Relaxed structures: Ni5Sb2

In Ni5Sb2, one Sb atom in 8 (10-fold site) was replaced by Sn or Bi. All runs used one cell of 28 atoms, in which the atoms and the lattice relaxed.

Ni5Sb2 (P-1), relaxed in HSE06:
{"group": "P-1", "cell": {"a": 5.319, "b": 6.094, "c": 6.958, "alpha": 115.51, "beta": 112.39, "gamma": 90.07}, "sites": [["Ni", "2i", 0.0181, 0.7435, 0.5384], ["Ni", "2i", 0.0984, 0.4097, 0.1963], ["Ni", "2i", 0.249, 0.9999, 0.0002], ["Ni", "2i", 0.3773, 0.164, 0.7547], ["Ni", "2i", 0.4796, 0.2561, 0.4617], ["Sb", "2i", 0.1274, 0.8543, 0.2554], ["Sb", "2i", 0.3937, 0.6019, 0.7879]]}

Sn substituting for Sb (10-fold site) in Ni5Sb2 (P-1), 1 in 8, relaxed in r2SCAN:
28
Lattice="-6.4154 -2.6959 0.0049 -3.5792 2.6968 -5.3738 2.8363 -5.391 -5.3769" pbc="T T T"
Ni -2.796 -4.037 -9.953
Ni -4.925 -5.368 -9.387
Ni -6.955 -4.043 -8.581
Sn -0.56 -4.036 -8.583
Sb -3.756 -4.041 -7.537
Ni -3.777 -1.342 -7.542
Ni -5.802 -5.377 -6.736
Ni -5.8 -2.692 -6.742
Ni -5.813 -0.001 -6.747
Ni -1.527 -4.037 -6.155
Sb -1.535 -1.35 -6.202
Ni -7.947 -1.344 -6.182
Ni -3.578 -8.073 -5.38
Ni -3.583 -5.392 -5.372
Ni -3.581 -2.687 -5.37
Ni -3.58 -0.002 -5.381
Sb 0.797 -4.046 -4.554
Ni -5.618 -4.041 -4.541
Sb -5.619 -1.336 -4.548
Ni -1.353 -5.399 -3.991
Ni -1.349 -2.683 -3.994
Ni -1.342 -0.007 -4.017
Sb -3.37 -4.042 -3.213
Ni -3.373 -1.339 -3.212
Ni -6.646 -1.341 -2.171
Sb -0.21 -1.34 -2.153
Ni -2.236 0.003 -1.367
Sb -4.382 -1.335 -0.831

Sn substituting for Sb (10-fold site) in Ni5Sb2 (P-1), 1 in 8, relaxed in PBEsol:
28
Lattice="-6.3967 -2.6727 0.0095 -3.5651 2.6742 -5.3605 2.8321 -5.3452 -5.3681" pbc="T T T"
Ni -2.796 -4.003 -9.953
Ni -4.924 -5.323 -9.349
Ni -6.946 -4.006 -8.555
Sn -0.585 -4.002 -8.556
Sb -3.708 -4.005 -7.529
Ni -3.744 -1.33 -7.527
Ni -5.761 -5.332 -6.733
Ni -5.759 -2.667 -6.738
Ni -5.772 -0.001 -6.743
Sb -1.517 -1.339 -6.188
Ni -1.503 -4.003 -6.122
Ni -7.905 -1.331 -6.141
Ni -3.563 -8.006 -5.367
Ni -3.568 -5.343 -5.359
Ni -3.566 -2.666 -5.357
Ni -3.565 -0.001 -5.368
Ni -5.615 -4.006 -4.554
Sb 0.79 -4.011 -4.545
Sb -5.608 -1.325 -4.534
Ni -1.365 -5.351 -3.968
Ni -1.362 -2.661 -3.971
Ni -1.355 -0.007 -3.992
Sb -3.394 -4.007 -3.193
Ni -3.379 -1.329 -3.199
Ni -6.604 -1.331 -2.163
Sb -0.172 -1.329 -2.16
Ni -2.208 0.003 -1.377
Sb -4.359 -1.324 -0.825

Sn substituting for Sb (10-fold site) in Ni5Sb2 (P-1), 1 in 8, relaxed in HSE06:
28
Lattice="-6.4223 -2.6605 -0.007 -3.5943 2.6645 -5.3988 2.8314 -5.3251 -5.3902" pbc="T T T"
Ni -2.808 -3.986 -9.937
Ni -4.94 -5.299 -9.429
Ni -7.062 -3.987 -8.593
Sn -0.557 -3.986 -8.626
Sb -3.805 -3.991 -7.553
Ni -3.703 -1.327 -7.608
Ni -5.83 -5.311 -6.767
Ni -5.825 -2.652 -6.777
Ni -5.84 -0.003 -6.785
Ni -7.981 -1.327 -6.284
Ni -1.556 -3.986 -6.226
Sb -1.54 -1.332 -6.193
Ni -3.59 -7.969 -5.409
Ni -3.593 -5.327 -5.396
Ni -3.595 -2.651 -5.396
Ni -3.597 -0.004 -5.409
Sb 0.785 -3.996 -4.6
Sb -5.642 -1.317 -4.606
Ni -5.616 -3.989 -4.501
Ni -1.35 -5.334 -4.006
Ni -1.346 -2.645 -4.007
Ni -1.342 -0.006 -4.032
Sb -3.351 -3.991 -3.248
Ni -3.467 -1.327 -3.201
Ni -6.57 -1.318 -2.221
Sb -0.239 -1.321 -2.145
Ni -2.252 0.002 -1.375
Sb -4.381 -1.32 -0.813

Sn substituting for Sb (10-fold site) in Ni5Sb2 (P-1), 1 in 8, relaxed in HSE12:
28
Lattice="-6.4192 -2.636 -0.0038 -3.5908 2.6423 -5.3956 2.8374 -5.2873 -5.3961" pbc="T T T"
Ni -2.799 -3.958 -9.921
Ni -4.933 -5.259 -9.427
Ni -7.085 -3.954 -8.58
Sn -0.544 -3.961 -8.633
Ni -3.66 -1.321 -7.621
Sb -3.804 -3.96 -7.548
Ni -5.819 -5.269 -6.771
Ni -5.815 -2.63 -6.778
Ni -5.83 -0.004 -6.786
Ni -7.974 -1.316 -6.3
Ni -1.549 -3.957 -6.241
Sb -1.529 -1.323 -6.18
Ni -3.58 -7.905 -5.411
Ni -3.585 -5.287 -5.398
Ni -3.588 -2.63 -5.396
Ni -3.593 -0.007 -5.408
Sb 0.785 -3.967 -4.618
Sb -5.641 -1.307 -4.617
Ni -5.607 -3.956 -4.481
Ni -1.347 -5.294 -4.006
Ni -1.344 -2.625 -4.003
Ni -1.343 -0.008 -4.028
Sb -3.338 -3.961 -3.254
Ni -3.497 -1.319 -3.188
Ni -6.531 -1.304 -2.23
Sb -0.244 -1.309 -2.141
Ni -2.247 0.002 -1.377
Sb -4.374 -1.307 -0.798

Bi substituting for Sb (10-fold site) in Ni5Sb2 (P-1), 1 in 8, relaxed in r2SCAN:
28
Lattice="-6.4238 -2.7123 0.0005 -3.5881 2.7146 -5.3945 2.8375 -5.4265 -5.3938" pbc="T T T"
Ni -2.857 -4.066 -10.025
Ni -4.934 -5.396 -9.426
Bi -0.593 -4.062 -8.613
Ni -6.975 -4.017 -8.609
Sb -3.813 -4.066 -7.552
Ni -3.772 -1.37 -7.579
Ni -5.824 -2.696 -6.755
Ni -5.811 -0.015 -6.785
Ni -5.82 -5.396 -6.726
Sb -1.542 -1.355 -6.214
Ni -7.964 -1.345 -6.213
Ni -1.542 -4.069 -6.128
Ni -3.582 -8.096 -5.431
Ni -3.584 -5.426 -5.396
Ni -3.586 -2.709 -5.395
Ni -3.588 -0.025 -5.431
Ni -5.617 -4.063 -4.552
Sb 0.796 -4.072 -4.571
Sb -5.632 -1.347 -4.574
Ni -1.357 -5.431 -4
Ni -1.341 -2.701 -4.004
Ni -1.329 -0.018 -4.035
Sb -3.37 -4.068 -3.23
Ni -3.379 -1.399 -3.228
Ni -6.629 -1.33 -2.192
Sb -0.206 -1.349 -2.163
Ni -2.218 -0.009 -1.368
Sb -4.374 -1.346 -0.834

Bi substituting for Sb (10-fold site) in Ni5Sb2 (P-1), 1 in 8, relaxed in PBEsol:
28
Lattice="-6.406 -2.6864 0.0044 -3.575 2.6889 -5.3836 2.8327 -5.3745 -5.3862" pbc="T T T"
Ni -2.858 -4.027 -10.027
Ni -4.936 -5.344 -9.391
Ni -6.969 -3.98 -8.587
Bi -0.623 -4.024 -8.587
Ni -3.737 -1.355 -7.568
Sb -3.766 -4.026 -7.546
Ni -5.783 -2.669 -6.755
Ni -5.77 -0.013 -6.784
Ni -5.778 -5.349 -6.73
Ni -7.922 -1.332 -6.172
Sb -1.523 -1.342 -6.201
Ni -1.519 -4.03 -6.097
Ni -3.568 -8.024 -5.418
Ni -3.571 -5.371 -5.384
Ni -3.572 -2.685 -5.383
Ni -3.573 -0.021 -5.42
Ni -5.615 -4.023 -4.568
Sb 0.788 -4.033 -4.565
Sb -5.622 -1.333 -4.563
Ni -1.372 -5.378 -3.977
Ni -1.356 -2.676 -3.981
Ni -1.345 -0.018 -4.012
Sb -3.396 -4.028 -3.21
Ni -3.386 -1.382 -3.217
Ni -6.591 -1.32 -2.189
Sb -0.167 -1.337 -2.171
Ni -2.19 -0.007 -1.381
Sb -4.354 -1.333 -0.831

Bi substituting for Sb (10-fold site) in Ni5Sb2 (P-1), 1 in 8, relaxed in HSE06:
28
Lattice="-6.4362 -2.6682 -0.009 -3.6048 2.6746 -5.4182 2.8396 -5.3494 -5.4115" pbc="T T T"
Ni -2.862 -4.004 -10.009
Ni -4.943 -5.323 -9.466
Bi -0.58 -4.005 -8.657
Ni -7.098 -3.946 -8.619
Sb -3.842 -4.008 -7.575
Ni -3.692 -1.345 -7.647
Ni -5.848 -5.314 -6.766
Ni -5.844 -2.654 -6.795
Ni -5.841 -0.014 -6.818
Ni -8.001 -1.326 -6.318
Ni -1.554 -4.008 -6.204
Sb -1.546 -1.331 -6.206
Ni -3.597 -7.982 -5.453
Ni -3.608 -0.02 -5.451
Ni -3.597 -5.346 -5.426
Ni -3.598 -2.666 -5.427
Sb 0.785 -4.011 -4.623
Sb -5.657 -1.328 -4.633
Ni -5.619 -4.002 -4.514
Ni -1.355 -5.354 -4.012
Ni -1.342 -2.654 -4.019
Ni -1.332 -0.016 -4.05
Sb -3.35 -4.006 -3.268
Ni -3.488 -1.387 -3.208
Ni -6.547 -1.312 -2.242
Sb -0.237 -1.327 -2.156
Ni -2.241 -0.008 -1.375
Sb -4.38 -1.327 -0.804

Bi substituting for Sb (10-fold site) in Ni5Sb2 (P-1), 1 in 8, relaxed in HSE12:
28
Lattice="-6.4363 -2.6433 -0.0062 -3.6026 2.6502 -5.4173 2.8445 -5.3055 -5.4175" pbc="T T T"
Ni -2.857 -3.971 -9.997
Ni -4.939 -5.281 -9.463
Bi -0.569 -3.974 -8.666
Ni -7.128 -3.909 -8.608
Ni -3.653 -1.332 -7.663
Sb -3.839 -3.975 -7.573
Ni -5.841 -5.269 -6.773
Ni -5.834 -2.632 -6.8
Ni -5.835 -0.015 -6.821
Ni -7.998 -1.315 -6.338
Ni -1.547 -3.975 -6.22
Sb -1.538 -1.321 -6.197
Ni -3.593 -7.916 -5.454
Ni -3.593 -5.301 -5.431
Ni -3.595 -2.642 -5.429
Ni -3.606 -0.022 -5.45
Sb 0.784 -3.977 -4.641
Sb -5.659 -1.318 -4.646
Ni -5.615 -3.968 -4.494
Ni -1.355 -5.309 -4.011
Ni -1.343 -2.629 -4.017
Ni -1.335 -0.016 -4.048
Sb -3.34 -3.972 -3.276
Ni -3.523 -1.38 -3.193
Ni -6.509 -1.304 -2.252
Sb -0.243 -1.315 -2.152
Ni -2.239 -0.008 -1.377
Sb -4.378 -1.315 -0.788
